Crystal record: Sc4CB (P2/m)

This crystal was built from Sc4CN (P2/m) by replacing N by B.

Method
We optimised the atoms and lattice with plane-wave r2SCAN in our DFT code, keeping the symmetry. For comparison we relaxed it with the hybrid HSE06 (our DFT code).

Computing times, on virtual CPUs of a shared AMD EPYC server
Method | k-points | One run
r2SCAN (our DFT code) | 7×12×7 | 60 s on 1 CPU
r2SCAN (our DFT code, second run) | 7×12×7 | 64 s on 2 CPUs
HISS (our DFT code) | 6×10×6 | 66 s on 4 CPUs
HSE06 (our DFT code) | 6×10×6 | 65 s on 4 CPUs
One run is the wall time to compute the 6-atom cell from scratch, at fixed geometry with those k-points, plus any analysis of its bands, orbitals and charges, which differs between methods.

The formation energy's elemental references include diamond-cubic C. The plasma energy is the unscreened one, from the bands' slopes on the Fermi surface, which was sampled on a fine grid of its own, and not on the k-mesh. It is not the plasmon's energy, which is shifted by transitions between bands. Among metals that have been measured, Drude fits to optical data mostly come within 10% of such values for simple and noble metals. They are up to about 40% lower for transition metals and their compounds, and lower still for strongly correlated ones. The mean over directions is a root mean square. The product ρλ of resistivity and mean free path follows from the Fermi surface alone, which was sampled on a fine grid of its own, and not on the k-mesh. It assumes one mean free path λ for all electrons, and gives neither ρ nor λ by itself. The smaller it is, the less resistivity a thin film's or wire's surfaces add. As a guide to real films it is rough: among metals that have been measured, fits to resistivity against thickness match it for some, and are larger for most, at times tenfold. The mean over directions is a harmonic one. HSE06 tends to make a metal's bands too wide and its moments too large, so a GGA is often nearer to measurement.

Structure
The crystal is monoclinic, P2/m (No. 10), with a = 5.776 Å, b = 3.294 Å, c = 6.057 Å, β = 95.0°. Its sites are C 1a (0, 0, 0); B 1f (0, 1/2, 1/2); Sc 2m (0.225, 0, 0.332), 2n (0.787, 1/2, 0.143).

Properties
Property | Method and value
Formation energy (eV/atom) | r2SCAN gives −0.344, HSE06 gives −0.327
Volume per atom (Å³) | r2SCAN gives 19.13, HSE06 gives 19.18
Drude plasma energy (mean over directions), in eV | r2SCAN gives 2.64
Resistivity times mean free path, ρλ (mean over directions), in 10⁻¹⁶ Ω m² | r2SCAN gives 17.3

It has no band gap in r2SCAN, and the states at the Fermi level are mainly Sc d. It has none in HISS or HSE06 either. GAM in the program VASP has no result, as it relaxes the parent to another structure. The machine-learned potential SevenNet-0 has no result, as it relaxes the parent to another structure.

Stability
At 0 K, PBEsol in our DFT code finds an imaginary vibration in a supercell of 96 atoms, which may only come from too few k-points.